Crystal record: MnCu2B4 (Immm)

This crystal was modelled from MnFe2B4 (Immm) by replacing Fe by Cu.

VASP relaxed the cell in PBEsol, with PBE PAW potentials (B, Mn_pv, Cu), a 520 eV cutoff, Gaussian smearing of 0.1 eV. That geometry also served for the hybrid HSE06 (our DFT code).

Computing times, on virtual CPUs of a shared AMD EPYC server
Method | k-points | One run
PBEsol (VASP) | 12×12×12 | not given
SCAN+rVV10 (VASP) | 12×12×12 | not given
r2SCAN+rVV10 (our DFT code) | 12×12×12 | 82 s on 1 CPU
HSE06 (our DFT code) | 10×10×10 | 53 s on 12 CPUs
PBEsol+DMFT (w2dynamics) | 14×14×14 | not given
One run is the wall time to compute the 7-atom cell from scratch, at fixed geometry with those k-points, plus any analysis of its bands, orbitals and charges, which differs between methods. DMFT's k-points and times are for primitive cells, which can have fewer atoms, and one run covers its bands and all the iterations of its loop.

The formation energy's elemental references include antiferromagnetic fcc Mn. The anisotropy is the energy with the spins across an axis, as a mean over such directions, less that with them along it. Here that axis is the orthorhombic axis of 12.73 Å. It is the spin-orbit part alone, with no dipolar or shape energy, for a perfectly ordered crystal at 0 K, from the magnetic force theorem on a finer k-mesh than the one listed (in the first method, 21×21×21). In tests on 17 metals, PBEsol gave the measured sign for 16, but came within a factor of two for only 10. HSE06 tends to make a metal's bands too wide and its moments too large, so a GGA is often nearer to measurement. Bulk MnCu2B4 was computed with parallel spins. At its relaxed geometry under PBEsol, the lower of two antiparallel starts ends within 15 meV per magnetic atom, so the true order is left open.

Formation energy (eV/atom): PBEsol gives 0.048
Spin moment per atom (μB): PBEsol gives 0.28, HSE06 gives 0.45
Volume per atom (Å³): PBEsol gives 8.20
Magnetocrystalline anisotropy (positive for an easy axis), in meV/atom: PBEsol gives 0.022

It has no band gap in PBEsol, and the states at the Fermi level are mainly Mn d and B p. It has none in HSE06 either. Dynamical mean-field theory (PBEsol+DMFT in w2dynamics; U = 6 eV and J = 0.76 eV on Mn d) describes the paramagnet at 600 K. Such results depend on U and J. The paramagnet is a bad metal, in which d electrons of Mn scatter too strongly to form quasiparticles, so it has no mass enhancement. It has unscreened d moments of up to 1.6 μB.

At 0 K, PBEsol in our DFT code finds no imaginary vibration at the zone centre. In PBEsol it is unstable against its elements.

The crystal is orthorhombic (Immm). Its primitive cell in POSCAR format:
MnCu2B4
1.0
-3.0176 0 0
0 2.9898 0
1.5088 -1.4949 -6.3654
B Mn Cu
4 1 2
Direct
0.5681 0.5681 0.1362
0.4319 0.4319 0.8638
0.3686 0.8686 0.7373
0.6314 0.1314 0.2627
0 0 0
0.193 0.693 0.386
0.807 0.307 0.614